Relaxed structures: PdNi3

In PdNi3, every Ni atom was replaced by Fe or Co. Each began in the structure of PdNi3, and the atoms and the lattice relaxed within its symmetry.

PdFe3 (Cmmm), spin-polarized, relaxed in PBEsol (VASP):
{"group": "Cmmm", "cell": {"a": 5.179, "b": 7.383, "c": 2.588}, "sites": [["Fe", "2c", 0, 0.5, 0.5], ["Fe", "4e", 0.25, 0.25, 0], ["Pd", "2d", 0, 0, 0.5]]}

PdCo3 (Cmmm), spin-polarized, relaxed in PBEsol (VASP):
{"group": "Cmmm", "cell": {"a": 5.077, "b": 7.129, "c": 2.563}, "sites": [["Co", "2c", 0, 0.5, 0.5], ["Co", "4e", 0.25, 0.25, 0], ["Pd", "2d", 0, 0, 0.5]]}
